Sm10FeCd3 (P63/mmc)

The starting structure is that of Y10PdCd3 (P63/mmc), with Y replaced by Sm, and Pd replaced by Fe.

VASP relaxed the atoms and the lattice in PBE, with PBE PAW potentials (Fe_pv, Cd, Sm_3), a 520 eV cutoff, Gaussian smearing of 0.1 eV and 3×3×3 k-points along the computed cell's own vectors. The spins are collinear and spin–orbit coupling is left out, so no moment has an orbital part. An atom's moment is the part within a sphere round it, so the atoms' moments needn't add up to the cell's.

Computing times, on virtual CPUs of a shared Intel Xeon server
Method | k-points | Work | Runs | Total CPU time
PBE (VASP) | 3×3×3 | 1 cell of 28 atoms, relaxed | 3 | 3.7 h
A total includes any relaxation, mostly from another method's geometry, and further runs for band edges, spin states, other properties or references, whose cells and meshes can differ.

The 4f electrons of Sm are frozen in the core, as in Sm³⁺, so no computed moment includes theirs. By Hund's rules the free ion has 0.71 μB, from spin and orbit together, and a crystal's field can lower that. The PBE formation energy is against the pure elements, each relaxed by the same method, and has no fitted corrections. In a test on known compounds, such values lay typically 0.05 eV per atom from measured enthalpies, and over 0.18 in one case of ten. It doesn't show whether the crystal is stable against other compounds.

The crystal is hexagonal, P63/mmc (No. 194), with a = 9.783 Å, c = 9.976 Å. These and the sites are of the conventional cell, and the computed one has 28 atoms.

Element | Site | Position | Spin moment in PBE, without the 4f electrons of Sm (μB)
Fe | 2d | 2/3, 1/3, 1/4 | 0.00
Cd | 6h | 0.1145, 0.2291, 1/4 | 0.00
Sm | 12k | 0.4228, 0.2114, 0.0655 | 0.00
Sm | 6h | 0.0856, 0.5428, 1/4 | 0.00
Sm | 2a | 0, 0, 0 | 0.00

Property | Method and value
Net spin moment of the 28-atom cell, without the 4f electrons of Sm | PBE gives 0.00 μB
Formation energy | PBE gives −0.147 eV/atom
Volume | PBE gives 29.53 Å³ per atom

In PBE the state given has no atom with a moment of 0.1 μB or more, and no gap or one of under 0.1 eV. Its spins started with sizes of 3 μB on Fe. The crystal was first relaxed from a start with parallel spins, and one other pattern of signs was then tried at that geometry. That ended with much the same moments as the first. An order that wasn't tried may lie lower. The relaxation kept the symmetry of the atoms and their starting spins. Any distortions of under 0.02 Å were then averaged out.